Relaxed structures: V2O5

Shear strain was applied to V2O5 between [010] and [001]. The strain is the decrease of the right angle between them, in hundredths of a radian. Only the atoms relaxed in the strained cells.

V2O5 (Pbam), +1.5% shear strain between [010] and [001], relaxed in r2SCAN (VASP):
{"group": "P2_1/c", "cell": {"a": 3.231, "b": 4.863, "c": 12.107, "beta": 90.86}, "sites": [["O", "2b", 0.5, 0, 0], ["O", "4e", 0.0008, 0.7146, 0.8724], ["O", "4e", 0.4925, 0.6563, 0.7088], ["V", "4e", 0.4966, 0.1277, 0.1374]]}

V2O5 (Pbam), +1.5% shear strain between [010] and [001], relaxed in PBEsol (VASP) (doubtful: it relaxed to a cell whose proportions differ from the given one's by over 8%):
{"group": "P2_1/c", "cell": {"a": 3.237, "b": 5.136, "c": 11.721, "beta": 90.86}, "sites": [["O", "2b", 0.5, 0, 0], ["O", "4e", 0.0011, 0.7053, 0.8817], ["O", "4e", 0.4925, 0.6002, 0.7212], ["V", "4e", 0.4963, 0.151, 0.1362]]}

V2O5 (Pbam), +3% shear strain between [010] and [001], relaxed in r2SCAN (VASP):
{"group": "P2_1/c", "cell": {"a": 3.231, "b": 4.863, "c": 12.108, "beta": 91.72}, "sites": [["O", "2b", 0.5, 0, 0], ["O", "4e", 0.0014, 0.7145, 0.8725], ["O", "4e", 0.4849, 0.6564, 0.7088], ["V", "4e", 0.4933, 0.1276, 0.1374]]}

V2O5 (Pbam), +3% shear strain between [010] and [001], relaxed in PBEsol (VASP) (doubtful: it relaxed to a cell whose proportions differ from the given one's by over 8%):
{"group": "P2_1/c", "cell": {"a": 3.237, "b": 5.136, "c": 11.722, "beta": 91.72}, "sites": [["O", "2b", 0.5, 0, 0], ["O", "4e", 0.0022, 0.7056, 0.8818], ["O", "4e", 0.4852, 0.6009, 0.7212], ["V", "4e", 0.4926, 0.1505, 0.1363]]}

V2O5 (Pbam), +4.5% shear strain between [010] and [001], relaxed in r2SCAN (VASP):
{"group": "P2_1/c", "cell": {"a": 3.232, "b": 4.863, "c": 12.11, "beta": 92.58}, "sites": [["O", "2b", 0.5, 0, 0], ["O", "4e", 0.0021, 0.7141, 0.8728], ["O", "4e", 0.4783, 0.6561, 0.7089], ["V", "4e", 0.4904, 0.1277, 0.1374]]}

V2O5 (Pbam), +4.5% shear strain between [010] and [001], relaxed in PBEsol (VASP) (doubtful: it relaxed to a cell whose proportions differ from the given one's by over 8%):
{"group": "P2_1/c", "cell": {"a": 3.237, "b": 5.136, "c": 11.724, "beta": 92.58}, "sites": [["O", "2b", 0.5, 0, 0], ["O", "4e", 0.0033, 0.7064, 0.8818], ["O", "4e", 0.4779, 0.6027, 0.7209], ["V", "4e", 0.4889, 0.1495, 0.1364]]}
